Trigonal Ca3Sn2GeSi3 from first principles

Ca3Sn2GeSi3 was built from CaSnSi (P3m1; itself made from BaSi2 by substitution) by replacing 33.3% of the Sn by Ge in an ordered pattern.

PBEsol: plane-wave DFT (VASP), gave the structure
PET-MAD-S 1.6: machine-learned potential, relaxed for itself

Computing times, on virtual CPUs of a shared server
Method | k-points | One run
PBEsol (VASP) | 6×6×6 | 5.3 min on 1 CPU
SCAN (VASP) | 6×6×6 | 3.7 min on 6 CPUs
PET-MAD-S 1.6 | n/a | under 1 s on 1 CPU
One run is the wall time to compute the 9-atom cell from scratch, at fixed geometry with those k-points, plus any analysis of its bands, orbitals and charges, which differs between methods.

The density of states is a broadened average over interpolated bands, and can be 20% or more from the value at the Fermi level itself.

Property | PBEsol | PET-MAD-S 1.6
Formation energy (eV/atom) | −0.392 | −0.405
Volume per atom (Å³) | 24.10 | 24.62
Bulk modulus (GPa) | n/a | 52
Density of states within 0.4 eV of E_F (states/eV per atom) | 0.15 | n/a

It has no band gap in PBEsol.

At 0 K, PET-MAD-S 1.6 finds no imaginary vibration in a supercell of 72 atoms. Its PBEsol energy of mixing from CaSnSi and CaGeSi in the P3m1 structure is +9 meV/atom.

The crystal is trigonal (R3). Its primitive cell in POSCAR format:
Ca3Sn2GeSi3
1.0
4.0848 0 5.0025
2.0424 3.5375 -5.0025
-2.0424 3.5375 5.0025
Si Ca Ge Sn
3 3 1 2
Direct
0.8757 0.1102 0.8509
0.1842 0.791 0.2232
0.5565 0.4824 0.5423
0.3443 0.0167 0.6521
0.65 0.6812 0.0109
0.9855 0.3224 0.3167
0.8012 0.8655 0.4679
0.1322 0.5344 0.7989
0.4704 0.1962 0.1371